Relaxed structures: ScCuGa2

Films of ScCuGa2 were cut with (001) or (010) faces. Each has the bulk's composition, and bare surfaces. Indices refer to the conventional cell of the ordered crystal (Cmcm). The in-plane lattice was held at the bulk's, and all atoms relaxed.

The (001) surface of ScCuGa2 (Cmcm), 9.5 Å film, relaxed in r2SCAN:
12
Lattice="5.2668 0.0008 0 -1.5982 3.7782 0 0 0 21.8958" pbc="T T F"
Ga 3.54 1.497 6.588
Sc 0.734 0.31 7.66
Cu 1.844 3.007 7.789
Ga 3.218 1.361 9.085
Ga 0.285 2.348 9.639
Cu 1.745 0.738 10.948
Sc 2.899 3.453 10.948
Ga 0.285 2.348 12.257
Ga 3.218 1.361 12.811
Cu 1.844 3.007 14.106
Sc 0.734 0.31 14.236
Ga 3.54 1.497 15.308

The (001) surface of ScCuGa2 (Cmcm), 9.5 Å film, relaxed in PBEsol:
12
Lattice="5.2344 0.0009 0 -1.5883 3.7548 0 0 0 21.8958" pbc="T T F"
Ga 3.543 1.499 6.602
Sc 0.731 0.309 7.703
Cu 1.831 2.988 7.804
Ga 3.194 1.351 9.099
Ga 0.277 2.33 9.645
Cu 1.721 0.728 10.948
Sc 2.868 3.426 10.948
Ga 0.277 2.33 12.251
Ga 3.194 1.351 12.797
Cu 1.831 2.988 14.092
Sc 0.731 0.309 14.193
Ga 3.543 1.499 15.294

The (010) surface of ScCuGa2 (Cmcm), 9.6 Å film, relaxed in r2SCAN:
16
Lattice="6.3781 0 0 0 4.1023 0 0 0 21.055" pbc="T T F"
Sc 1.595 0 6.635
Ga 3.506 2.051 6.896
Ga 6.061 2.051 6.896
Cu 4.784 0 7.585
Cu 1.595 2.051 8.644
Ga 0.285 0 9.26
Ga 2.904 0 9.26
Sc 4.784 2.051 9.738
Sc 1.595 2.051 11.317
Ga 3.474 0 11.795
Ga 6.093 0 11.795
Cu 4.784 2.051 12.412
Cu 1.595 0 13.47
Ga 0.317 2.051 14.159
Ga 2.872 2.051 14.159
Sc 4.784 0 14.42

The (010) surface of ScCuGa2 (Cmcm), 9.6 Å film, relaxed in PBEsol:
16
Lattice="6.3418 0 0 0 4.077 0 0 0 21.055" pbc="T T F"
Sc 1.585 0 6.676
Ga 3.479 2.038 6.915
Ga 6.034 2.038 6.915
Cu 4.756 0 7.596
Cu 1.585 2.038 8.65
Ga 0.276 0 9.272
Ga 2.895 0 9.272
Sc 4.756 2.038 9.748
Sc 1.585 2.038 11.307
Ga 3.447 0 11.783
Ga 6.066 0 11.783
Cu 4.756 2.038 12.405
Cu 1.585 0 13.459
Ga 0.308 2.038 14.14
Ga 2.863 2.038 14.14
Sc 4.756 0 14.379
